Relaxed structures: PdCo2Ge2

Films of PdCo2Ge2 with (100) faces were cut to different thicknesses. Each has the bulk's composition, and bare surfaces. Indices refer to the conventional cell of the ordered crystal (P4/mbm). The in-plane lattice was held at the bulk's, and all atoms relaxed.

The (100) surface of PdCo2Ge2 (P4/mbm), 6.8 Å film, spin-polarized, relaxed in r2SCAN:
10
Lattice="6.8248 0 0 0 2.7182 0 0 0 18.5101" pbc="T T F"
Ge 2.347 1.359 6.468
Co 4.516 0 6.587
Pd 6.808 1.359 7.503
Co 2.41 0 8.515
Ge 4.395 1.359 8.632
Ge 0.982 1.359 9.878
Co 5.822 0 9.995
Pd 3.395 1.359 11.007
Co 1.103 0 11.923
Ge 5.759 1.359 12.043

The (100) surface of PdCo2Ge2 (P4/mbm), 6.8 Å film, spin-polarized, relaxed in PBEsol:
10
Lattice="6.7889 0 0 0 2.7154 0 0 0 18.5101" pbc="T T F"
Ge 2.361 1.358 6.464
Co 4.438 0 6.735
Pd 0.005 1.358 7.52
Co 2.388 0 8.519
Ge 4.386 1.358 8.651
Ge 0.991 1.358 9.859
Co 5.783 0 9.991
Pd 3.4 1.358 10.99
Co 1.043 0 11.775
Ge 5.755 1.358 12.046

The (100) surface of PdCo2Ge2 (P4/mbm), 13.6 Å film, spin-polarized, relaxed in r2SCAN (doubtful):
20
Lattice="6.8248 0 0 0 2.7182 0 0 0 25.299" pbc="T T F"
Ge 2.371 1.359 6.443
Co 4.537 0 6.565
Pd 0.021 1.359 7.495
Co 2.452 0 8.498
Ge 4.447 1.359 8.593
Ge 1.021 1.359 9.863
Co 5.846 0 9.993
Pd 3.368 1.359 10.958
Co 0.92 0 11.887
Ge 5.729 1.359 11.997
Ge 2.317 1.359 13.302
Co 4.332 0 13.412
Pd 6.78 1.359 14.341
Co 2.434 0 15.306
Ge 4.433 1.359 15.436
Ge 1.035 1.359 16.706
Co 5.865 0 16.801
Pd 3.433 1.359 17.804
Co 1.124 0 18.733
Ge 5.784 1.359 18.856

The (100) surface of PdCo2Ge2 (P4/mbm), 13.6 Å film, spin-polarized, relaxed in PBEsol:
20
Lattice="6.7889 0 0 0 2.7154 0 0 0 25.299" pbc="T T F"
Ge 2.379 1.358 6.47
Co 4.424 0 6.707
Pd 0.048 1.358 7.546
Co 2.425 0 8.531
Ge 4.44 1.358 8.617
Ge 1.025 1.358 9.882
Co 5.82 0 10.01
Pd 3.363 1.358 10.958
Co 0.921 0 11.893
Ge 5.704 1.358 12.01
Ge 2.31 1.358 13.289
Co 4.316 0 13.406
Pd 6.758 1.358 14.341
Co 2.425 0 15.289
Ge 4.42 1.358 15.417
Ge 1.046 1.358 16.682
Co 5.82 0 16.768
Pd 3.442 1.358 17.753
Co 1.03 0 18.592
Ge 5.773 1.358 18.829
